Relaxed structures: FeNiB2

Films of FeNiB2 with (110) faces were cut to different thicknesses. Each has the bulk's composition, and bare surfaces. Indices refer to the conventional cell of the ordered crystal (Amm2). The in-plane lattice was held at the bulk's, and all atoms relaxed.

FeNiB2 (Amm2), spin-polarized, relaxed in PBEsol (Quantum ESPRESSO):
{"group": "Amm2", "cell": {"a": 2.988, "b": 2.856, "c": 7.266}, "sites": [["B", "2a", 0, 0, 0.5709], ["B", "2b", 0.5, 0, 0.4275], ["Fe", "2a", 0, 0, 0.8585], ["Ni", "2b", 0.5, 0, 0.1431]]}

The (110) surface of FeNiB2 (Amm2), 4.1 Å film, spin-polarized, relaxed in PBEsol (Quantum ESPRESSO):
16
Lattice="4.1335 0 0 0 7.2659 0 0 0 16.0976" pbc="T T F"
Ni 2.963 1.017 6.629
B 2.977 3.013 6.584
B 0.956 0.585 6.66
Fe 0.903 2.558 6.776
Ni 3.946 4.689 7.338
B 3.951 6.707 7.342
B 1.906 4.223 7.352
Fe 1.858 6.273 7.579
Fe 3.071 2.64 8.518
B 3.023 0.59 8.746
Ni 0.983 1.056 8.76
B 0.978 3.074 8.756
Fe 4.026 6.191 9.322
B 3.973 4.218 9.437
Ni 1.965 4.649 9.468
B 1.951 6.646 9.514

The (110) surface of FeNiB2 (Amm2), 5.2 Å film, spin-polarized, relaxed in PBEsol (Quantum ESPRESSO):
20
Lattice="4.1335 0 0 0 7.2659 0 0 0 17.1301" pbc="T T F"
B 3.001 3.031 6.536
B 0.973 0.536 6.572
Ni 2.985 1.015 6.585
Fe 0.927 2.582 6.657
B 1.939 4.217 7.369
B 3.992 6.699 7.418
Ni 3.962 4.657 7.491
Fe 1.878 6.266 7.652
B 2.957 0.493 8.565
Ni 0.89 1.068 8.565
Fe 2.957 2.634 8.565
B 0.89 3.194 8.565
Fe 4.037 6.266 9.478
Ni 1.953 4.657 9.639
B 1.922 6.699 9.712
B 3.976 4.217 9.762
Ni 2.93 1.015 10.546
Fe 0.854 2.582 10.473
B 0.808 0.536 10.558
B 2.914 3.031 10.594

The (110) surface of FeNiB2 (Amm2), 6.2 Å film, spin-polarized, relaxed in PBEsol (Quantum ESPRESSO):
24
Lattice="4.1335 0 0 0 7.2659 0 0 0 18.1627" pbc="T T F"
B 0.961 0.573 6.606
Ni 2.981 1.03 6.579
B 2.987 3.022 6.584
Fe 0.916 2.568 6.714
B 3.971 6.695 7.35
B 1.906 4.209 7.364
Ni 3.938 4.654 7.506
Fe 1.865 6.29 7.598
B 2.966 0.522 8.544
Fe 2.965 2.615 8.639
B 0.894 3.112 8.592
Ni 0.873 1.04 8.68
Ni 1.894 4.673 9.483
Fe 3.935 6.247 9.524
B 3.935 4.155 9.619
B 1.872 6.745 9.57
Fe 0.902 2.657 10.565
Ni 2.962 1.021 10.656
B 0.86 0.576 10.798
B 2.93 3.062 10.813
Fe 1.851 6.201 11.449
B 1.805 4.206 11.557
Ni 3.919 4.663 11.584
B 3.913 6.655 11.579
